Relaxed structures from a DFT study of Er on C's site in SiC (F-43m); Er relaxed off the site, like an interstitial beside a vacancy

They can include metastable forms, forms that only their symmetry keeps from distorting, and reference structures, such as a clean host or a free molecule. Many lattices were held, and may come from another functional.

A supercell with the defect (31 C, 1 Er and 32 Si atoms, charge +3), relaxed in r2SCAN:
64
Lattice="0 8.7081 0 -8.7081 0 0 0 0 8.7081" pbc="T T T"
Si -0.013 4.379 -0.001
Si -6.543 6.54 0.016
Er -6.622 1.09 1.088
C -3.237 1.091 1.088
C -5.404 3.272 1.078
C -1.132 3.296 1.056
C -7.618 5.445 1.088
C -3.253 5.445 1.088
C -5.403 7.617 1.098
C -1.132 7.593 1.12
Si -4.264 2.189 2.187
Si -0.207 2.194 2.192
Si -6.543 4.349 2.16
Si -2.181 4.369 2.18
Si -4.302 6.48 2.204
Si -0.013 6.511 2.177
Si -2.196 8.682 2.205
Si -6.06 8.124 2.763
C -7.627 3.195 3.193
C -5.403 1.081 3.27
C -1.132 1.059 3.294
C -3.253 3.277 3.275
C -5.456 5.412 3.267
C -1.09 5.433 3.261
C -7.675 7.566 3.321
C -3.253 7.597 3.29
Si -6.543 2.163 4.346
Si -0.029 4.331 4.329
Si -0.013 0.002 4.376
Si -2.181 2.183 4.366
Si -4.344 4.356 4.353
Si -6.543 6.465 4.422
Si -2.161 6.518 4.369
Si -4.302 8.683 4.406
C -7.618 1.091 5.442
C -3.253 1.091 5.442
C -5.456 3.269 5.41
C -1.09 3.263 5.43
C -7.667 5.445 5.442
C -3.267 5.445 5.442
C -5.456 7.62 5.475
C -1.09 7.626 5.454
Si -6.543 0.019 6.538
Si -4.302 2.206 6.478
Si -0.013 2.179 6.508
Si -6.542 4.425 6.462
Si -2.161 4.371 6.516
Si -4.344 6.534 6.531
Si -2.181 8.706 6.518
Si -0.029 6.558 6.555
C -5.403 1.101 7.615
C -1.132 1.122 7.59
C -7.675 3.324 7.563
C -3.253 3.292 7.595
C -5.456 5.477 7.618
C -1.09 5.457 7.624
C -3.253 7.612 7.609
C -7.627 7.694 7.692
Si -6.06 2.765 8.122
Si -2.196 2.208 8.679
Si -4.302 4.409 8.68
Si -2.181 6.521 8.704
Si -4.264 8.7 8.697
Si -0.208 8.695 8.692

A supercell with the defect (107 C, 1 Er and 108 Si atoms, charge +3), relaxed in r2SCAN:
216
Lattice="0 13.0622 0 -13.0622 0 0 0 0 13.0622" pbc="T T T"
Si -8.707 8.705 0
Si -0.003 8.708 0.003
Si -10.889 10.878 0.025
Si -6.513 10.871 0.001
Si -2.21 10.863 0.001
Er -10.966 1.083 1.094
C -7.576 1.089 1.089
C -3.277 1.088 1.089
C -9.742 3.278 1.067
C -5.437 3.275 1.088
C -1.141 3.292 1.053
C -11.973 5.438 1.075
C -7.597 5.467 1.091
C -3.276 5.455 1.082
C -9.798 7.62 1.089
C -5.436 7.619 1.088
C -1.087 7.62 1.089
C -11.973 9.801 1.103
C -7.596 9.771 1.086
C -3.276 9.784 1.096
C -1.141 11.947 1.125
C -9.74 11.96 1.109
C -5.438 11.965 1.089
Si -8.605 2.185 2.185
Si -4.358 2.181 2.181
Si -0.212 2.189 2.188
Si -10.89 4.361 2.152
Si -6.513 4.369 2.176
Si -2.21 4.377 2.176
Si -8.707 6.535 2.178
Si -4.355 6.535 2.178
Si -0.004 6.532 2.174
Si -10.886 8.693 2.184
Si -6.516 8.687 2.186
Si -2.184 8.697 2.182
Si -8.629 10.823 2.207
Si -4.361 10.867 2.186
Si -0.022 10.853 2.187
Si -6.495 13.048 2.191
Si -2.234 13.041 2.199
Si -10.432 12.483 2.756
C -11.97 3.182 3.182
C -9.74 1.068 3.28
C -5.438 1.088 3.275
C -1.141 1.052 3.293
C -7.605 3.277 3.277
C -3.269 3.266 3.266
C -9.803 5.425 3.252
C -5.439 5.445 3.268
C -1.088 5.432 3.254
C -11.977 7.613 3.267
C -7.619 7.61 3.27
C -3.264 7.611 3.269
C -9.791 9.773 3.281
C -5.44 9.779 3.274
C -1.099 9.784 3.276
C -7.579 11.958 3.282
C -3.29 11.956 3.283
C -12.024 11.888 3.351
Si -0.019 4.335 4.335
Si -10.887 6.523 4.349
Si -10.889 2.152 4.361
Si -6.513 2.177 4.369
Si -2.21 2.176 4.377
Si -8.711 4.356 4.356
Si -4.355 4.358 4.357
Si -6.528 6.527 4.359
Si -2.18 6.525 4.356
Si -8.694 8.685 4.373
Si -4.35 8.696 4.363
Si -0.013 8.688 4.362
Si -6.506 10.861 4.379
Si -2.188 10.873 4.366
Si -8.629 13.032 4.417
Si -4.361 13.053 4.372
Si -0.022 13.052 4.386
Si -10.891 10.783 4.456
C -11.973 1.074 5.439
C -9.803 3.252 5.425
C -5.439 3.268 5.445
C -1.088 3.253 5.433
C -11.976 5.42 5.42
C -7.623 5.439 5.439
C -3.265 5.439 5.439
C -9.801 7.609 5.446
C -5.442 7.614 5.446
C -1.094 7.609 5.444
C -7.596 1.091 5.468
C -3.276 1.082 5.456
C -11.996 9.75 5.489
C -7.616 9.786 5.453
C -3.268 9.788 5.451
C -9.791 11.958 5.467
C -5.44 11.965 5.46
C -1.099 11.963 5.456
Si -8.707 2.178 6.534
Si -4.355 2.179 6.535
Si -0.003 2.175 6.532
Si -10.887 4.35 6.523
Si -6.528 4.359 6.527
Si -2.18 4.356 6.525
Si -8.704 6.53 6.53
Si -4.352 6.531 6.53
Si -0.007 6.524 6.524
Si -6.524 8.701 6.539
Si -2.18 8.703 6.537
Si -4.35 10.877 6.543
Si -10.886 13.055 6.546
Si -2.184 13.058 6.542
Si -10.884 8.686 6.553
Si -8.694 10.866 6.555
Si -0.013 10.878 6.551
Si -6.516 13.054 6.553
C -9.798 1.089 7.62
C -5.436 1.089 7.62
C -1.087 1.088 7.62
C -11.976 3.266 7.613
C -7.619 3.269 7.61
C -3.265 3.268 7.611
C -9.801 5.446 7.609
C -5.442 5.445 7.614
C -1.094 5.444 7.609
C -11.98 7.62 7.62
C -7.621 7.62 7.62
C -3.267 7.62 7.62
C -9.801 9.794 7.631
C -5.442 9.794 7.626
C -1.094 9.795 7.63
C -11.977 11.973 7.627
C -7.619 11.97 7.63
C -3.264 11.971 7.629
Si -8.707 0 8.705
Si -4.355 -0.001 8.704
Si -0.004 0.003 8.708
Si -10.886 2.184 8.694
Si -6.517 2.186 8.687
Si -2.184 2.182 8.697
Si -8.694 4.373 8.685
Si -4.35 4.363 8.696
Si -0.012 4.362 8.688
Si -6.524 6.539 8.7
Si -2.18 6.537 8.703
Si -10.884 6.554 8.686
Si -8.704 8.71 8.71
Si -4.352 8.709 8.709
Si -0.007 8.716 8.716
Si -10.887 10.89 8.716
Si -6.528 10.88 8.712
Si -2.18 10.884 8.714
C -11.973 1.103 9.801
C -7.597 1.086 9.772
C -3.276 1.096 9.784
C -9.791 3.281 9.774
C -5.441 3.274 9.779
C -1.099 3.276 9.784
C -11.995 5.489 9.75
C -7.616 5.453 9.786
C -3.267 5.451 9.788
C -9.801 7.631 9.794
C -5.442 7.626 9.794
C -1.094 7.63 9.796
C -11.976 9.82 9.82
C -7.623 9.801 9.801
C -3.265 9.8 9.8
C -9.803 11.987 9.814
C -5.439 11.971 9.795
C -1.088 11.986 9.807
Si -8.63 2.208 10.824
Si -10.891 4.457 10.783
Si -10.89 0.025 10.878
Si -6.513 0.001 10.871
Si -2.21 0.001 10.863
Si -4.361 2.187 10.867
Si -0.023 2.188 10.852
Si -6.506 4.379 10.86
Si -2.188 4.366 10.873
Si -4.35 6.544 10.876
Si -8.694 6.555 10.866
Si -0.012 6.551 10.877
Si -10.887 8.717 10.89
Si -6.528 8.713 10.88
Si -2.18 8.715 10.883
Si -8.711 10.884 10.883
Si -4.355 10.882 10.882
Si -0.019 10.904 10.904
C -1.141 1.125 11.947
C -12.025 3.354 11.885
C -9.742 1.11 11.961
C -5.437 1.089 11.965
C -7.58 3.281 11.958
C -3.29 3.283 11.956
C -9.791 5.466 11.958
C -5.441 5.46 11.966
C -1.099 5.456 11.963
C -11.976 7.626 11.973
C -7.619 7.629 11.97
C -3.265 7.628 11.971
C -9.803 9.814 11.987
C -5.439 9.795 11.972
C -1.088 9.807 11.987
C -7.605 11.963 11.963
C -3.269 11.974 11.974
C -11.97 12.058 12.057
Si -10.443 2.75 12.489
Si -6.494 2.192 13.048
Si -2.234 2.199 13.041
Si -8.63 4.416 13.032
Si -4.361 4.373 13.053
Si -0.023 4.387 13.052
Si -10.886 6.546 13.055
Si -2.184 6.543 13.057
Si -6.517 6.553 13.053
Si -4.355 8.704 13.06
Si -8.605 13.054 13.054
Si -4.358 13.058 13.058
Si -0.212 13.051 13.051

A supercell with the defect (31 C, 1 Er and 32 Si atoms, charge +3), relaxed in HSE06 with r2SCAN's correction to the forces for the k-mesh:
64
Lattice="0 8.6873 0 -8.6873 0 0 0 0 8.6873" pbc="T T T"
Si -6.523 6.525 0.017
Er -6.592 1.085 1.087
C -3.227 1.085 1.087
C -5.385 3.263 1.07
C -1.127 3.285 1.053
C -7.598 5.429 1.087
C -3.24 5.429 1.087
C -5.385 7.595 1.103
C -1.127 7.572 1.121
Si -4.25 2.182 2.18
Si -0.205 2.18 2.178
Si -6.523 4.336 2.153
Si -2.171 4.355 2.174
Si -4.284 6.461 2.196
Si -0.009 6.493 2.172
Si -2.19 8.658 2.201
Si -6.054 8.111 2.748
C -7.607 3.177 3.179
C -5.385 1.068 3.264
C -1.127 1.051 3.287
C -3.245 3.267 3.269
C -5.443 5.4 3.26
C -1.086 5.415 3.254
C -7.654 7.538 3.321
C -3.248 7.575 3.284
Si -6.523 2.155 4.335
Si -4.333 4.345 4.343
Si -0.024 4.316 4.314
Si -0.009 0 4.366
Si -2.171 2.176 4.353
Si -6.53 6.444 4.415
Si -2.152 6.501 4.358
Si -4.284 8.663 4.398
C -7.598 1.085 5.431
C -3.24 1.085 5.431
C -5.443 3.259 5.402
C -1.086 3.252 5.417
C -7.653 5.429 5.431
C -3.258 5.429 5.431
C -1.086 7.605 5.444
C -5.443 7.599 5.459
Si -6.53 4.417 6.442
Si -6.523 0.019 6.523
Si -4.284 2.198 6.459
Si -0.009 2.174 6.491
Si -2.152 4.36 6.499
Si -4.333 6.516 6.514
Si -0.024 6.545 6.543
Si -2.171 8.685 6.504
C -7.654 3.319 7.54
C -5.385 1.102 7.597
C -1.127 1.119 7.574
C -3.248 3.283 7.577
C -1.086 5.442 7.607
C -5.443 5.457 7.601
C -3.245 7.591 7.593
C -7.607 7.68 7.682
Si -6.054 2.75 8.109
Si -2.19 2.203 8.656
Si -4.284 4.4 8.662
Si -0.009 4.368 8.685
Si -2.171 6.506 8.683
Si -4.25 8.679 8.677
Si -0.205 8.681 8.679

A supercell with the defect (31 C, 1 Er and 32 Si atoms, charge +3), relaxed in PBEsol with r2SCAN's correction to the forces for the k-mesh:
64
Lattice="0 8.7165 0 -8.7165 0 0 0 0 8.7165" pbc="T T T"
Si -0.009 4.381 0
Si -6.547 6.548 0.017
Er -6.616 1.092 1.086
C -3.238 1.089 1.091
C -5.407 3.27 1.082
C -1.132 3.296 1.057
C -7.624 5.447 1.091
C -3.25 5.447 1.091
C -5.409 7.625 1.102
C -1.131 7.597 1.125
Si -4.266 2.191 2.189
Si -0.201 2.19 2.188
Si -6.546 4.35 2.162
Si -2.177 4.369 2.185
Si -4.299 6.482 2.202
Si -0.01 6.516 2.179
Si -2.197 8.688 2.208
Si -6.057 8.12 2.776
C -7.635 3.192 3.194
C -5.41 1.078 3.271
C -1.131 1.055 3.299
C -3.255 3.279 3.282
C -5.463 5.419 3.271
C -1.09 5.435 3.266
C -7.684 7.571 3.325
C -3.26 7.601 3.295
Si -6.547 2.163 4.348
Si -0.027 4.33 4.328
Si -0.01 0.001 4.381
Si -2.177 2.186 4.368
Si -4.347 4.36 4.358
Si -6.551 6.465 4.431
Si -2.16 6.523 4.373
Si -4.299 8.694 4.415
C -7.624 1.089 5.449
C -3.25 1.089 5.449
C -5.464 3.269 5.419
C -1.09 3.263 5.438
C -3.27 5.447 5.449
C -7.684 5.446 5.451
C -5.463 7.625 5.477
C -1.09 7.631 5.461
Si -6.546 0.018 6.546
Si -4.3 2.205 6.48
Si -0.009 2.18 6.515
Si -6.549 4.431 6.466
Si -2.159 4.375 6.522
Si -4.347 6.538 6.536
Si -2.177 8.712 6.527
Si -0.027 6.568 6.567
C -5.407 1.098 7.627
C -1.132 1.123 7.6
C -7.683 3.32 7.577
C -3.26 3.293 7.603
C -5.464 5.478 7.627
C -1.09 5.458 7.633
C -3.255 7.614 7.617
C -7.635 7.702 7.704
Si -6.047 2.782 8.115
Si -2.197 2.21 8.687
Si -4.3 4.416 8.691
Si -2.177 6.528 8.711
Si -4.265 8.707 8.706
Si -0.202 8.708 8.706
